Relaxed structures: LuAlTa2O8

In LuAlTa2O8, every Lu atom was replaced by Sc, Ti, Y or La. Each began in the structure of LuAlTa2O8, and the atoms and the lattice relaxed within its symmetry.

LuAlTa2O8 (P2), relaxed in PBEsol (VASP):
{"group": "P2", "cell": {"a": 4.745, "b": 5.637, "c": 5.059, "beta": 90.95}, "sites": [["Al", "1b", 0, 0.1681, 0.5], ["Lu", "1a", 0, 0.8232, 0], ["O", "2e", 0.2256, 0.1297, 0.8159], ["O", "2e", 0.2356, 0.8985, 0.363], ["O", "2e", 0.2597, 0.3821, 0.3226], ["O", "2e", 0.3014, 0.6003, 0.821], ["Ta", "1c", 0.5, 0.3147, 0], ["Ta", "1d", 0.5, 0.6727, 0.5]]}

YAlTa2O8 (P2), relaxed in PBEsol (VASP):
{"group": "P2", "cell": {"a": 4.79, "b": 5.637, "c": 5.081, "beta": 91.43}, "sites": [["Al", "1b", 0, 0.1699, 0.5], ["O", "2e", 0.2263, 0.1307, 0.8153], ["O", "2e", 0.2361, 0.9003, 0.3676], ["O", "2e", 0.2577, 0.3838, 0.3192], ["O", "2e", 0.3074, 0.5984, 0.8178], ["Ta", "1c", 0.5, 0.3137, 0], ["Ta", "1d", 0.5, 0.6737, 0.5], ["Y", "1a", 0, 0.8162, 0]]}

LaAlTa2O8 (P2), relaxed in PBEsol (VASP):
{"group": "P2", "cell": {"a": 4.939, "b": 5.66, "c": 5.172, "beta": 92.95}, "sites": [["Al", "1b", 0, 0.1737, 0.5], ["La", "1a", 0, 0.7932, 0], ["O", "2e", 0.2283, 0.1371, 0.8124], ["O", "2e", 0.2378, 0.9043, 0.385], ["O", "2e", 0.2521, 0.3883, 0.3097], ["O", "2e", 0.3275, 0.5931, 0.8097], ["Ta", "1c", 0.5, 0.312, 0], ["Ta", "1d", 0.5, 0.6754, 0.5]]}

ScAlTa2O8 (P2), held on the lattice of LuAlTa2O8, relaxed in PBEsol (VASP):
{"group": "P2", "cell": {"a": 4.745, "b": 5.637, "c": 5.059, "beta": 90.95}, "sites": [["Al", "1b", 0, 0.1609, 0.5], ["O", "2e", 0.2234, 0.1273, 0.8207], ["O", "2e", 0.2302, 0.8915, 0.3522], ["O", "2e", 0.2678, 0.3782, 0.3265], ["O", "2e", 0.2924, 0.6103, 0.8256], ["Sc", "1a", 0, 0.8335, 0], ["Ta", "1c", 0.5, 0.3191, 0], ["Ta", "1d", 0.5, 0.672, 0.5]]}
